Relaxed structures: MoPt3Ni

In MoPt3Ni, every Pt atom was replaced by Pd or Au. Each began in the structure of MoPt3Ni, and the atoms and the lattice relaxed within its symmetry.

MoPt3Ni (C2/c), relaxed in PBEsol (VASP):
{"group": "C2/c", "cell": {"a": 4.696, "b": 13.646, "c": 4.679, "beta": 109.77}, "sites": [["Mo", "4e", 0, 0.1497, 0.75], ["Ni", "4e", 0, 0.3487, 0.75], ["Pt", "4e", 0, 0.0531, 0.25], ["Pt", "4e", 0, 0.2497, 0.25], ["Pt", "4e", 0, 0.4453, 0.25]]}

MoPd3Ni (C2/c), relaxed in PBEsol (VASP):
{"group": "C2/c", "cell": {"a": 4.674, "b": 13.435, "c": 4.675, "beta": 110.43}, "sites": [["Mo", "4e", 0, 0.1517, 0.25], ["Ni", "4e", 0, 0.3472, 0.25], ["Pd", "4e", 0, 0.0524, 0.75], ["Pd", "4e", 0, 0.2496, 0.75], ["Pd", "4e", 0, 0.4467, 0.75]]}

MoAu3Ni (C2/c), relaxed in PBEsol (VASP):
{"group": "C2/c", "cell": {"a": 4.822, "b": 13.737, "c": 4.822, "beta": 106.17}, "sites": [["Au", "4e", 0, 0.0515, 0.25], ["Au", "4e", 0, 0.2493, 0.25], ["Au", "4e", 0, 0.4471, 0.25], ["Mo", "4e", 0, 0.1561, 0.75], ["Ni", "4e", 0, 0.3409, 0.75]]}

MoAu3Ni (C2/c), held on the lattice of MoPt3Ni, relaxed in r2SCAN (VASP):
{"group": "C2/c", "cell": {"a": 4.717, "b": 13.764, "c": 4.701, "beta": 109.58}, "sites": [["Au", "4e", 0, 0.0527, 0.25], ["Au", "4e", 0, 0.2492, 0.25], ["Au", "4e", 0, 0.4466, 0.25], ["Mo", "4e", 0, 0.1552, 0.75], ["Ni", "4e", 0, 0.3416, 0.75]]}

MoAu3Ni (C2/c), held on the lattice of MoPt3Ni, relaxed in PBEsol (VASP):
{"group": "C2/c", "cell": {"a": 4.696, "b": 13.646, "c": 4.68, "beta": 109.77}, "sites": [["Au", "4e", 0, 0.0526, 0.25], ["Au", "4e", 0, 0.2493, 0.25], ["Au", "4e", 0, 0.4469, 0.25], ["Mo", "4e", 0, 0.1551, 0.75], ["Ni", "4e", 0, 0.3429, 0.75]]}
